Relaxed structures: CaSi

In CaSi, every Si atom was replaced by Ga or Ge. Each began in the structure of CaSi, and the atoms and the lattice relaxed within its symmetry.

CaGa (Cmcm), relaxed in PBEsol (VASP):
{"group": "Cmcm", "cell": {"a": 3.915, "b": 11.502, "c": 4.399}, "sites": [["Ca", "4c", 0, 0.148, 0.25], ["Ga", "4c", 0, 0.4321, 0.25]]}

CaGa (Cmcm), relaxed in PBE (Quantum ESPRESSO):
{"group": "Cmcm", "cell": {"a": 3.992, "b": 11.586, "c": 4.463}, "sites": [["Ca", "4c", 0, 0.1472, 0.25], ["Ga", "4c", 0, 0.4308, 0.25]]}

CaGa (Cmcm), relaxed in PBE+D3(BJ) (CP2K):
{"group": "Cmcm", "cell": {"a": 3.901, "b": 11.472, "c": 4.423}, "sites": [["Ca", "4c", 0, 0.1489, 0.25], ["Ga", "4c", 0, 0.4305, 0.25]]}

CaGe (Cmcm), relaxed in PBEsol (VASP):
{"group": "Cmcm", "cell": {"a": 4.496, "b": 10.751, "c": 3.978}, "sites": [["Ca", "4c", 0, 0.1374, 0.75], ["Ge", "4c", 0, 0.4241, 0.75]]}

CaGe (Cmcm), relaxed in PBE+D3(BJ) (CP2K):
{"group": "Cmcm", "cell": {"a": 4.503, "b": 10.744, "c": 3.988}, "sites": [["Ca", "4c", 0, 0.1377, 0.75], ["Ge", "4c", 0, 0.4224, 0.75]]}

CaGe (Cmcm), held on the lattice of CaSi, relaxed in PBEsol (VASP):
{"group": "Cmcm", "cell": {"a": 4.481, "b": 10.654, "c": 3.866}, "sites": [["Ca", "4c", 0, 0.1382, 0.75], ["Ge", "4c", 0, 0.4232, 0.75]]}

CaGe (Cmcm), held on the lattice of CaSi, relaxed in PBE (Quantum ESPRESSO):
{"group": "Cmcm", "cell": {"a": 4.537, "b": 10.743, "c": 3.897}, "sites": [["Ca", "4c", 0, 0.1379, 0.75], ["Ge", "4c", 0, 0.4226, 0.75]]}

CaGe (Cmcm), held on the lattice of CaSi, relaxed in PBE+D3(BJ) (CP2K):
{"group": "Cmcm", "cell": {"a": 4.463, "b": 10.583, "c": 3.848}, "sites": [["Ca", "4c", 0, 0.1385, 0.75], ["Ge", "4c", 0, 0.4214, 0.75]]}
